Relaxed structures: UNi2

One point defect at a time was put into UNi2: Ni vacancy (site 1 of 2); Ni vacancy (site 2 of 2); U-on-Ni antisite (site 2 of 2). The perfect cell has 36 atoms. In each cell the atoms and the lattice relaxed.

UNi2 (P63/mmc), spin-polarized, relaxed in PBEsol:
{"group": "P6_3/mmc", "cell": {"a": 4.841, "c": 8.126}, "sites": [["Ni", "2a", 0, 0, 0], ["Ni", "6h", 0.1655, 0.3309, 0.25], ["U", "4f", "1/3", "2/3", 0.5558]]}

UNi2 (P63/mmc), spin-polarized, relaxed in r2SCAN:
{"group": "P6_3/mmc", "cell": {"a": 4.897, "c": 8.196}, "sites": [["Ni", "2a", 0, 0, 0], ["Ni", "6h", 0.1653, 0.3306, 0.25], ["U", "4f", "1/3", "2/3", 0.5587]]}

A neutral Ni vacancy (site 1 of 2) in UNi2 (P63/mmc), 36-atom cell, spin-polarized, relaxed in PBEsol:
{"group": "P-31m", "cell": {"a": 8.361, "c": 8.083}, "sites": [["Ni", "1b", 0, 0, 0.5], ["Ni", "2c", "1/3", "2/3", 0], ["Ni", "2d", "1/3", "2/3", 0.5], ["Ni", "6k", 0, 0.1634, 0.7524], ["Ni", "12l", 0.1675, 0.5003, 0.7515], ["U", "6k", 0, 0.3238, 0.0558], ["U", "6k", 0, 0.3344, 0.4429]]}

A neutral Ni vacancy (site 1 of 2) in UNi2 (P63/mmc), 36-atom cell, spin-polarized, relaxed in r2SCAN (doubtful):
{"group": "P-31m", "cell": {"a": 8.476, "c": 8.134}, "sites": [["Ni", "1b", 0, 0, 0.5], ["Ni", "2c", "1/3", "2/3", 0], ["Ni", "2d", "1/3", "2/3", 0.5], ["Ni", "6k", 0, 0.1638, 0.751], ["Ni", "12l", 0.1676, 0.5007, 0.751], ["U", "6k", 0, 0.3251, 0.0553], ["U", "6k", 0, 0.3339, 0.438]]}

A neutral Ni vacancy (site 2 of 2) in UNi2 (P63/mmc), 36-atom cell, spin-polarized, relaxed in PBEsol:
{"group": "Amm2", "cell": {"a": 8.097, "b": 14.465, "c": 8.36}, "sites": [["Ni", "2b", 0.5, 0, 0.4984], ["Ni", "4c", 0.2474, 0, 0.3301], ["Ni", "4d", 0, 0.0826, 0.4142], ["Ni", "4d", 0, 0.0839, 0.9194], ["Ni", "4d", 0, 0.1676, 0.6682], ["Ni", "4d", 0, 0.2494, 0.9161], ["Ni", "4e", 0.5, 0.0824, 0.2503], ["Ni", "4e", 0.5, 0.0837, 0.7508], ["Ni", "4e", 0.5, 0.1661, 0.9989], ["Ni", "4e", 0.5, 0.2499, 0.7503], ["Ni", "8f", 0.2508, 0.167, 0.8329], ["U", "4c", 0.1929, 0, 0.6636], ["U", "4c", 0.3001, 0, 0.9997], ["U", "8f", 0.1893, 0.1606, 0.1694], ["U", "8f", 0.3053, 0.1678, 0.5003]]}

A neutral Ni vacancy (site 2 of 2) in UNi2 (P63/mmc), 36-atom cell, spin-polarized, relaxed in r2SCAN (doubtful):
{"group": "Amm2", "cell": {"a": 8.219, "b": 14.615, "c": 8.454}, "sites": [["Ni", "2b", 0.5, 0, 0.4999], ["Ni", "4c", 0.2504, 0, 0.334], ["Ni", "4d", 0, 0.082, 0.4128], ["Ni", "4d", 0, 0.0842, 0.9124], ["Ni", "4d", 0, 0.1675, 0.6661], ["Ni", "4d", 0, 0.2492, 0.9126], ["Ni", "4e", 0.5, 0.0824, 0.2538], ["Ni", "4e", 0.5, 0.0835, 0.7529], ["Ni", "4e", 0.5, 0.1665, 0.9988], ["Ni", "4e", 0.5, 0.25, 0.7514], ["Ni", "8f", 0.251, 0.1671, 0.8321], ["U", "4c", 0.1926, 0, 0.6631], ["U", "4c", 0.2997, 0, 0.0016], ["U", "8f", 0.1897, 0.1601, 0.1683], ["U", "8f", 0.3062, 0.1694, 0.503]]}

A neutral U-on-Ni antisite (site 2 of 2) in UNi2 (P63/mmc), 36-atom cell, spin-polarized, relaxed in PBEsol:
{"group": "Amm2", "cell": {"a": 8.149, "b": 14.548, "c": 8.532}, "sites": [["Ni", "2a", 0, 0, 0.841], ["Ni", "4c", 0.2456, 0, 0.6792], ["Ni", "4d", 0, 0.0824, 0.0942], ["Ni", "4d", 0, 0.0825, 0.5835], ["Ni", "4d", 0, 0.168, 0.3325], ["Ni", "4d", 0, 0.2484, 0.082], ["Ni", "4e", 0.5, 0.0837, 0.7584], ["Ni", "4e", 0.5, 0.0854, 0.2259], ["Ni", "4e", 0.5, 0.1738, 0.9955], ["Ni", "4e", 0.5, 0.2496, 0.7442], ["Ni", "8f", 0.2506, 0.1678, 0.1653], ["U", "2b", 0.5, 0, 0.4927], ["U", "4c", 0.2088, 0, 0.3463], ["U", "4c", 0.3015, 0, 0.0079], ["U", "8f", 0.191, 0.1631, 0.8313], ["U", "8f", 0.2996, 0.1737, 0.4952]]}

A neutral U-on-Ni antisite (site 2 of 2) in UNi2 (P63/mmc), 36-atom cell, spin-polarized, relaxed in r2SCAN (doubtful):
{"group": "Amm2", "cell": {"a": 8.222, "b": 14.762, "c": 8.659}, "sites": [["Ni", "2a", 0, 0, 0.8407], ["Ni", "4c", 0.246, 0, 0.6752], ["Ni", "4d", 0, 0.0828, 0.5871], ["Ni", "4d", 0, 0.0835, 0.0903], ["Ni", "4d", 0, 0.1689, 0.3328], ["Ni", "4d", 0, 0.2484, 0.0839], ["Ni", "4e", 0.5, 0.085, 0.7587], ["Ni", "4e", 0.5, 0.0862, 0.2321], ["Ni", "4e", 0.5, 0.172, 0.9987], ["Ni", "4e", 0.5, 0.2492, 0.248], ["Ni", "8f", 0.2501, 0.167, 0.1654], ["U", "2b", 0.5, 0, 0.4921], ["U", "4c", 0.1896, 0, 0.3359], ["U", "4c", 0.3066, 0, 0.0044], ["U", "8f", 0.1913, 0.1637, 0.8303], ["U", "8f", 0.3013, 0.1726, 0.4975]]}
